Mg3Cd2HgSe6 (P3m1)

Mg3Cd2HgSe6 was built from Mg3Cd2HgS6 (P3m1; itself made from CdS by substitution) by replacing S by Se.

We optimised the atoms and lattice with plane-wave r2SCAN in our DFT code, keeping the symmetry. We then ran the hybrid HSE06 (our DFT code) on the result.

Computing times, on virtual CPUs of a shared AMD EPYC server
Method | k-points | One run
r2SCAN (our DFT code) | 7×7×1 | 56 s on 1 CPU
r2SCAN+SOC (our DFT code) | 7×7×1 | 61 s on 4 CPUs
MVS (VASP) | 7×7×1 | not given
B3LYP (VASP) | 4×4×1 | not given
HSE06 (our DFT code) | 4×4×1 | 56 s on 2 CPUs
One run is the wall time to compute the 12-atom cell from scratch, at fixed geometry with those k-points, plus any analysis of its bands, orbitals and charges, which differs between methods.

Spin-orbit coupling is left out of the properties listed below, though the crystal holds Hg. For the thermal conductivity, force constants were fitted to randomly displaced supercells, with k-meshes of their own, for the phonons' Boltzmann equation with three-phonon, four-phonon and isotope scattering. The crystal is perfect, ordered and at its 0 K volume, and conduction and scattering by electrons are left out. With r2SCAN or PBEsol, half of about 90 measured crystals came within a fifth and nine in ten within a factor of 2, not counting the softest and most anharmonic, for which no value is given. A random alloy can conduct several times less than an ordered one, and tens of times less if its masses differ widely. A learned potential lacks long-range dipole forces, and is typically 10 to 25% from DFT.

The crystal is trigonal (P3m1). Its primitive cell in extended XYZ format, in Å:
12
Lattice="4.2879 0 0 -2.1439 3.7134 0 0 0 20.8762" pbc="T T T"
Mg 2.144 1.238 20.818
Mg 2.144 1.238 6.877
Mg 0 0 17.459
Se 0 0 6.114
Se 2.144 1.238 2.524
Se 0 0 13.105
Se 2.144 1.238 9.468
Se 0 0 20.038
Se 2.144 1.238 16.684
Cd 0 0 3.455
Cd 2.144 1.238 14.02
Hg 0 0 10.434

Property | Method and value
Band gap (eV) | r2SCAN gives 1.05, HSE06 gives 1.49
Formation energy (eV/atom) | r2SCAN gives −1.025
Volume per atom (Å³) | r2SCAN gives 27.70
Mean lattice thermal conductivity at 300 K (W/(m K)) | r2SCAN gives 2.89

In r2SCAN the gap is direct; the valence edge is mainly Se p. Local-orbital LDA in the program CP2K disagrees on the band gap, giving 0.49 eV. LDA in the program GPAW disagrees on the band gap, giving 0.50 eV.

At 0 K, r2SCAN finds no imaginary vibration at the zone centre, though PBEsol in the program VASP finds a vibration that is very soft or unstable.